Orthorhombic BaAg2NbS4 from first principles

BaAg2NbS4 was derived from BaAg2VS4 (I222) by replacing V by Nb.

Method
r2SCAN: meta-GGA DFT, gave the structure
HSE06: hybrid DFT, relaxed for itself
PBEsol: plane-wave DFT, relaxed for itself
MACE-MPA-0: machine-learned potential, relaxed for itself

Computing times, on virtual CPUs of a shared AMD EPYC server
Method | k-points | One run
r2SCAN | 8×8×8 | 3.4 min on 1 CPU
PBEsol | 8×8×8 | 1.7 min on 1 CPU
HSE06 | 7×7×7 | 97 s on 8 CPUs
MACE-MPA-0 | n/a | under 1 s on 1 CPU
PBEsol+DMFT (w2dynamics) | 6×6×6 | not given
One run is the wall time to compute the 8-atom cell from scratch, at fixed geometry with those k-points, plus any analysis of its bands, orbitals and charges, which differs between methods. DMFT's k-points and times are for primitive cells, which can have fewer atoms, and one run covers its bands and all the iterations of its loop.

The formation energy's elemental references include the S8 molecule. HSE06 tends to make a metal's bands too wide and its moments too large, so a GGA is often nearer to measurement. The density of states is a broadened average over interpolated bands, and can be 20% or more from the value at the Fermi level itself.

Structure
data_BaAg2NbS4
_symmetry_space_group_name_H-M 'I222'
_symmetry_Int_Tables_number 23
_cell_length_a 6.794
_cell_length_b 7.153
_cell_length_c 8.155
_cell_angle_alpha 90
_cell_angle_beta 90
_cell_angle_gamma 90
loop_
_atom_site_label
_atom_site_fract_x
_atom_site_fract_y
_atom_site_fract_z
S1 0.3052 0.1896 0.3345
Nb1 0 0.5 0
Ag1 0 0 0.3168
Ba1 0.5 0 0

Properties
Formation energy (eV/atom): r2SCAN gives −1.045, HSE06 gives −0.964, PBEsol gives −0.866, MACE-MPA-0 gives −0.875
Volume per atom (Å³): r2SCAN gives 24.77, HSE06 gives 25.14, PBEsol gives 23.36, MACE-MPA-0 gives 25.18
Density of states at E_F (states/eV per atom): r2SCAN gives 0.67, HSE06 gives 0.37, PBEsol gives 0.75
Highest phonon at Γ (cm⁻¹): r2SCAN gives 387, HSE06 gives 396, PBEsol gives 381, MACE-MPA-0 gives 318

It has no band gap in r2SCAN, and the states at the Fermi level are mainly Nb d. It has none in HSE06 either. Dynamical mean-field theory (PBEsol+DMFT in w2dynamics; U = 3 eV and J = 0.48 eV on Nb d; a static U of 3 eV on S p) describes the paramagnet at 600 K. Such results depend on U and J, and some true Mott insulators stay metals. The paramagnet is a metal whose quasiparticles are damped, so its mass enhancement is rough. It has a mass enhancement of 1.6 and unscreened d moments of up to 0.8 μB.

Stability
At 0 K, r2SCAN finds no imaginary vibration at the zone centre, though PBEsol finds it unstable, with imaginary vibration at the zone centre (down to 40i cm⁻¹).